Crystal record: CdCu3O4 (Pm-3m)

This crystal was derived from NiO (Fm-3m) by replacing 25% of the Ni by Cd in an ordered pattern, then replacing Ni by Cu.

VASP relaxed the cell in PBEsol, with PBE PAW potentials (O, Cu, Cd), a 520 eV cutoff, Gaussian smearing of 0.1 eV. A copy was also relaxed with the machine-learned potential PET-OMat-S.

Computing times, on virtual CPUs of a shared server
Method | k-points | One run
PBEsol (VASP) | 8×8×8 | 66 s on 1 CPU
TPSS (VASP) | 8×8×8 | 3.9 min on 2 CPUs
PET-OMat-S | n/a | under 1 s on 1 CPU
One run is the wall time to compute the 8-atom cell from scratch, at fixed geometry with those k-points, plus any analysis of its bands, orbitals and charges, which differs between methods.

A machine-learned potential finds that this structure, once disturbed, distorts and gains at least 166 meV per atom. The density of states is a broadened average over interpolated bands, and can be 20% or more from the value at the Fermi level itself.

Cubic, Pm-3m (No. 221), with a = 4.350 Å
O 1b (1/2, 1/2, 1/2), 3d (0, 0, 1/2)
Cd 1a (0, 0, 0)
Cu 3c (0, 1/2, 1/2)

Property | PBEsol | PET-OMat-S
Formation energy (eV/atom) | −0.516 | n/a
Volume per atom (Å³) | 10.29 | 10.81
Bulk modulus (GPa) | n/a | 157
Density of states at E_F (states/eV per atom) | 0.70 | n/a
Highest phonon at Γ (cm⁻¹) | 590 | 536

It has no band gap in PBEsol, and the states at the Fermi level are mainly Cu d and O p.

At 0 K, PBEsol finds no imaginary vibration at the zone centre, though PET-OMat-S finds it unstable, with imaginary vibration in a supercell of 64 atoms (down to 325i cm⁻¹).